Computed properties of BaSrCu4Si2Se8 (P222)

BaSrCu4Si2Se8 was derived from BaCu2SnSe4 (I222) by replacing Sn by Si, then replacing 50% of the Ba by Sr in an ordered pattern.

r2SCAN: meta-GGA DFT (VASP), gave the structure
HSE06: hybrid DFT (VASP), at the r2SCAN geometry
PBEsol: plane-wave DFT (GPAW), relaxed for itself

Computing times, on virtual CPUs of a shared Intel Xeon server
Method | k-points | One run
r2SCAN (VASP) | 4×4×3 | not given
PBEsol (GPAW) | 4×4×3 | 2.6 min on 6 CPUs
mBJ (VASP) | 4×4×3 | not given
SOGGA11-X (VASP) | 3×2×2 | not given
HSE06 (VASP) | 3×3×2 | not given
One run is the wall time to compute the 16-atom cell from scratch, at fixed geometry with those k-points, plus any analysis of its bands, orbitals and charges, which differs between methods. Semilocal runs correct the energies, forces and stresses of HSE06 (VASP) for a coarse k-mesh, and a single run's time leaves them out.

A machine-learned potential finds that this structure, once disturbed, distorts and gains at least 8 meV per atom. Optical values are for the mean permittivity over polarisations, from direct transitions, broadened by 0.1 eV or more, and lack excitons, local fields and phonons. They have a k-mesh of their own (6×6×4), which can leave them a few per cent off. For HSE06 they come from the transitions of r2SCAN, all moved by the difference between the direct gaps, which can jump by a few tenths of an eV where that gap changes its k-point or its bands. The onset of absorption is not the band gap. In tests on known crystals, it was typically 23% too low in PBEsol and 8% too low in r2SCAN, but 9% too high with the hybrid HSE06. The HSE06 k-mesh is coarse, which can put its gap about 0.05 eV off.

The crystal is orthorhombic (P222). Its primitive cell in POSCAR format:
BaSrCu4Si2Se8
1.0
-6.4796 0 0
0 -7.4194 0
0 0 8.1616
Cu Se Si Sr Ba
4 8 2 1 1
Direct
0 0.5 0.1598
0.5 0 0.6608
0.5 0 0.3392
0 0.5 0.8402
0.7973 0.8261 0.3333
0.2928 0.3196 0.8421
0.7072 0.6804 0.8421
0.2027 0.1739 0.3333
0.7973 0.1739 0.6667
0.2928 0.6804 0.1579
0.7072 0.3196 0.1579
0.2027 0.8261 0.6667
0 0 0.5
0.5 0.5 0
0 0 0
0.5 0.5 0.5

Band gap (eV): r2SCAN gives 0.81, HSE06 gives 1.50, PBEsol gives 0.24
Formation energy (eV/atom): r2SCAN gives −0.867, PBEsol gives −0.713
Volume per atom (Å³): r2SCAN gives 24.52, PBEsol gives 23.41
Onset of strong absorption (10 per μm), in eV: r2SCAN gives 2.56, HSE06 gives 3.20, PBEsol gives 2.10

In r2SCAN the gap is direct in this ordered cell; the valence edge is mainly Cu d and Se p. SOGGA11-X typically makes a semiconductor's gap 1.6 eV too wide. The hybrid SOGGA11-X in the program VASP disagrees on the band gap, giving 3.35 eV.

At 0 K, the machine-learned potential PET-OMAD-S finds it unstable, with imaginary vibration at the zone centre (down to 47i cm⁻¹).